Relaxed structures: NaMnSi2O6

In NaMnSi2O6, one Mn atom in 4 was replaced by Ni, Sn or Pt. All runs used one cell of 40 atoms, in which the atoms and the lattice relaxed.

NaMnSi2O6 (C2/c), spin-polarized, relaxed in HSE06:
{"group": "C2/c", "cell": {"a": 9.519, "b": 8.613, "c": 5.382, "beta": 105.1}, "sites": [["Mn", "4e", 0, 0.4057, 0.75], ["Na", "4e", 0, 0.2036, 0.25], ["O", "8f", 0.118, 0.4251, 0.1643], ["O", "8f", 0.1382, 0.2589, 0.6999], ["O", "8f", 0.1443, 0.0056, 0.9783], ["Si", "8f", 0.2059, 0.088, 0.7526]]}

NaMnSi2O6 (C2/c), spin-polarized, relaxed in PBEsol:
{"group": "C2/c", "cell": {"a": 9.524, "b": 8.602, "c": 5.377, "beta": 104.91}, "sites": [["Mn", "4e", 0, 0.4062, 0.75], ["Na", "4e", 0, 0.2028, 0.25], ["O", "8f", 0.1169, 0.4241, 0.1629], ["O", "8f", 0.139, 0.2613, 0.6999], ["O", "8f", 0.1428, 0.0071, 0.9815], ["Si", "8f", 0.2063, 0.0887, 0.7551]]}

Ni substituting for Mn in NaMnSi2O6 (C2/c), 1 in 4, spin-polarized, relaxed in HSE06:
{"group": "C2", "cell": {"a": 11.904, "b": 8.759, "c": 9.623, "beta": 122.21}, "sites": [["Mn", "2a", 0, 0.9762, 0], ["Mn", "4c", 0.2433, 0.2758, 0.7423], ["Na", "2a", 0, 0.5825, 0], ["Na", "2b", 0, 0.0709, 0.5], ["Na", "4c", 0.2396, 0.6694, 0.7327], ["Ni", "2b", 0, 0.4676, 0.5], ["O", "4c", 0.0269, 0.6155, 0.6789], ["O", "4c", 0.0282, 0.1189, 0.156], ["O", "4c", 0.0545, 0.81, 0.164], ["O", "4c", 0.0575, 0.2821, 0.675], ["O", "4c", 0.1183, 0.8623, 0.4702], ["O", "4c", 0.1214, 0.3713, 0.9705], ["O", "4c", 0.1296, 0.8869, 0.7743], ["O", "4c", 0.1323, 0.3759, 0.2813], ["O", "4c", 0.1823, 0.9675, 0.0659], ["O", "4c", 0.1976, 0.4405, 0.5885], ["O", "4c", 0.2218, 0.6346, 0.0923], ["O", "4c", 0.2289, 0.1267, 0.5755], ["Si", "4c", 0.0068, 0.7835, 0.2962], ["Si", "4c", 0.0088, 0.2842, 0.8027], ["Si", "4c", 0.2396, 0.9703, 0.9443], ["Si", "4c", 0.2421, 0.4578, 0.4553]]}

Ni substituting for Mn in NaMnSi2O6 (C2/c), 1 in 4, spin-polarized, relaxed in PBEsol:
{"group": "C2", "cell": {"a": 11.921, "b": 8.732, "c": 9.614, "beta": 122.3}, "sites": [["Mn", "2a", 0, 0.9749, 0], ["Mn", "4c", 0.244, 0.2774, 0.7429], ["Na", "2a", 0, 0.5816, 0], ["Na", "2b", 0, 0.0719, 0.5], ["Na", "4c", 0.2411, 0.6698, 0.7372], ["Ni", "2b", 0, 0.467, 0.5], ["O", "4c", 0.0251, 0.6119, 0.6767], ["O", "4c", 0.0254, 0.1168, 0.1595], ["O", "4c", 0.0585, 0.2861, 0.673], ["O", "4c", 0.0595, 0.8054, 0.1678], ["O", "4c", 0.1202, 0.8632, 0.4747], ["O", "4c", 0.1216, 0.3702, 0.9749], ["O", "4c", 0.1272, 0.8858, 0.773], ["O", "4c", 0.1306, 0.3789, 0.2775], ["O", "4c", 0.1878, 0.9605, 0.0736], ["O", "4c", 0.1969, 0.4438, 0.5879], ["O", "4c", 0.2246, 0.6365, 0.0924], ["O", "4c", 0.2283, 0.1316, 0.578], ["Si", "4c", 0.01, 0.7816, 0.2993], ["Si", "4c", 0.0104, 0.2848, 0.8032], ["Si", "4c", 0.2387, 0.9689, 0.9448], ["Si", "4c", 0.2403, 0.4607, 0.4526]]}

Ni substituting for Mn in NaMnSi2O6 (C2/c), 1 in 4, spin-polarized, relaxed in r2SCAN:
{"group": "C2", "cell": {"a": 11.924, "b": 8.733, "c": 9.594, "beta": 122.32}, "sites": [["Mn", "2a", 0, 0.9748, 0], ["Mn", "4c", 0.2434, 0.2768, 0.7425], ["Na", "2a", 0, 0.5815, 0], ["Na", "2b", 0, 0.071, 0.5], ["Na", "4c", 0.2406, 0.6701, 0.7347], ["Ni", "2b", 0, 0.4666, 0.5], ["O", "4c", 0.0279, 0.6139, 0.6794], ["O", "4c", 0.0284, 0.1179, 0.1587], ["O", "4c", 0.0547, 0.8075, 0.1649], ["O", "4c", 0.056, 0.2836, 0.6732], ["O", "4c", 0.1187, 0.8613, 0.4722], ["O", "4c", 0.1212, 0.3698, 0.9723], ["O", "4c", 0.1291, 0.8878, 0.7733], ["O", "4c", 0.1321, 0.3787, 0.2791], ["O", "4c", 0.1854, 0.9643, 0.0696], ["O", "4c", 0.198, 0.4425, 0.588], ["O", "4c", 0.2217, 0.6357, 0.0905], ["O", "4c", 0.2268, 0.1288, 0.575], ["Si", "4c", 0.0065, 0.7828, 0.2968], ["Si", "4c", 0.0081, 0.2847, 0.8021], ["Si", "4c", 0.2403, 0.9697, 0.9452], ["Si", "4c", 0.2427, 0.4589, 0.4545]]}

Sn substituting for Mn in NaMnSi2O6 (C2/c), 1 in 4, spin-polarized, relaxed in HSE06:
40
Lattice="-3.3794 -4.4172 -5.1174 -3.3642 4.41 -5.1211 6.3226 4.4267 -5.2085" pbc="T T T"
O 0.314 4.437 -12.972
O -0.144 2.158 -11.801
Si 0.443 3.623 -11.539
O 1.851 6.635 -11.378
O -2.911 2.125 -11.21
O 2.019 3.741 -11.116
O -0.452 4.38 -10.392
O 1.465 0.059 -10.185
O -1.05 0.548 -9.446
Na -2.074 2.63 -9.069
Mn -2.249 -0.896 -9.041
Si 0.511 0.717 -9.008
Mn 2.507 3.475 -8.981
Si -0.279 5.242 -8.986
Na 2.504 7.081 -8.968
Si -5.09 0.744 -8.918
O 0.942 2.198 -8.699
O 1.248 5.22 -8.521
O -3.512 0.609 -8.406
O -1.222 4.551 -7.817
O 0.767 -0.158 -7.618
O -1.691 -0.714 -6.855
O 3.073 3.818 -6.916
O -1.549 2.213 -6.798
Na 1.808 1.81 -6.493
Si 4.64 3.71 -6.511
Mn 1.827 5.272 -6.487
Na -2.988 -2.632 -6.356
Si -0.123 -0.825 -6.419
Sn -2.99 0.856 -6.394
Si -0.984 3.68 -6.438
O 0.57 3.774 -6.006
O -1.872 4.308 -5.21
O 0.048 0.049 -5.029
O -2.398 0.862 -4.439
O 2.48 2.272 -4.225
O -2.215 -2.203 -4.09
Si -0.859 0.829 -3.903
O -0.219 2.266 -3.598
O -0.795 0.037 -2.461

Pt substituting for Mn in NaMnSi2O6 (C2/c), 1 in 4, spin-polarized, relaxed in HSE06:
{"group": "C2", "cell": {"a": 11.991, "b": 8.899, "c": 9.719, "beta": 122.3}, "sites": [["Mn", "2a", 0, 0.9785, 0], ["Mn", "4c", 0.2435, 0.7711, 0.2407], ["Na", "2a", 0, 0.5743, 0], ["Na", "2b", 0, 0.0808, 0.5], ["Na", "4c", 0.2424, 0.1712, 0.2352], ["O", "4c", 0.0304, 0.1228, 0.1838], ["O", "4c", 0.0363, 0.6253, 0.6657], ["O", "4c", 0.0554, 0.3061, 0.6667], ["O", "4c", 0.0616, 0.7802, 0.18], ["O", "4c", 0.1162, 0.3627, 0.9697], ["O", "4c", 0.1198, 0.8716, 0.4698], ["O", "4c", 0.13, 0.391, 0.2776], ["O", "4c", 0.1312, 0.8791, 0.7856], ["O", "4c", 0.1904, 0.4715, 0.5702], ["O", "4c", 0.203, 0.9363, 0.0919], ["O", "4c", 0.2185, 0.132, 0.5938], ["O", "4c", 0.2279, 0.6234, 0.0735], ["Pt", "2b", 0, 0.4731, 0.5], ["Si", "4c", 0.0047, 0.2881, 0.7953], ["Si", "4c", 0.0084, 0.7857, 0.3016], ["Si", "4c", 0.2431, 0.4717, 0.4456], ["Si", "4c", 0.2446, 0.9567, 0.9581]]}

Pt substituting for Mn in NaMnSi2O6 (C2/c), 1 in 4, spin-polarized, relaxed in PBEsol:
{"group": "C2", "cell": {"a": 12.006, "b": 8.877, "c": 9.714, "beta": 122.38}, "sites": [["Mn", "2a", 0, 0.9753, 0], ["Mn", "4c", 0.2438, 0.7701, 0.2418], ["Na", "2a", 0, 0.5765, 0], ["Na", "2b", 0, 0.0786, 0.5], ["Na", "4c", 0.243, 0.1722, 0.2372], ["O", "4c", 0.0249, 0.1198, 0.1726], ["O", "4c", 0.0366, 0.6213, 0.6714], ["O", "4c", 0.0552, 0.302, 0.6667], ["O", "4c", 0.0567, 0.7881, 0.1733], ["O", "4c", 0.1197, 0.3664, 0.9718], ["O", "4c", 0.121, 0.8673, 0.4725], ["O", "4c", 0.1291, 0.3869, 0.2753], ["O", "4c", 0.1304, 0.8835, 0.7788], ["O", "4c", 0.1922, 0.4674, 0.5748], ["O", "4c", 0.1926, 0.9412, 0.0846], ["O", "4c", 0.2209, 0.1311, 0.591], ["O", "4c", 0.2291, 0.6299, 0.0726], ["Pt", "2b", 0, 0.4708, 0.5], ["Si", "4c", 0.0079, 0.7856, 0.3009], ["Si", "4c", 0.0081, 0.2867, 0.7992], ["Si", "4c", 0.2404, 0.9615, 0.9546], ["Si", "4c", 0.2415, 0.4683, 0.4458]]}

Pt substituting for Mn in NaMnSi2O6 (C2/c), 1 in 4, spin-polarized, relaxed in r2SCAN:
{"group": "C2", "cell": {"a": 11.998, "b": 8.881, "c": 9.702, "beta": 122.42}, "sites": [["Mn", "2a", 0, 0.9758, 0], ["Mn", "4c", 0.2442, 0.7709, 0.2419], ["Na", "2a", 0, 0.5757, 0], ["Na", "2b", 0, 0.0791, 0.5], ["Na", "4c", 0.243, 0.1723, 0.2363], ["O", "4c", 0.0288, 0.1214, 0.1784], ["O", "4c", 0.037, 0.6231, 0.6702], ["O", "4c", 0.0538, 0.3027, 0.6667], ["O", "4c", 0.0573, 0.7852, 0.1756], ["O", "4c", 0.1178, 0.3637, 0.9706], ["O", "4c", 0.12, 0.8683, 0.4711], ["O", "4c", 0.1301, 0.3897, 0.2765], ["O", "4c", 0.1314, 0.8825, 0.7815], ["O", "4c", 0.1925, 0.4688, 0.5734], ["O", "4c", 0.1971, 0.9398, 0.0868], ["O", "4c", 0.2186, 0.1315, 0.5899], ["O", "4c", 0.2268, 0.6267, 0.0718], ["Pt", "2b", 0, 0.4715, 0.5], ["Si", "4c", 0.0051, 0.2874, 0.7971], ["Si", "4c", 0.007, 0.786, 0.3004], ["Si", "4c", 0.2434, 0.4696, 0.4465], ["Si", "4c", 0.2434, 0.9594, 0.9563]]}
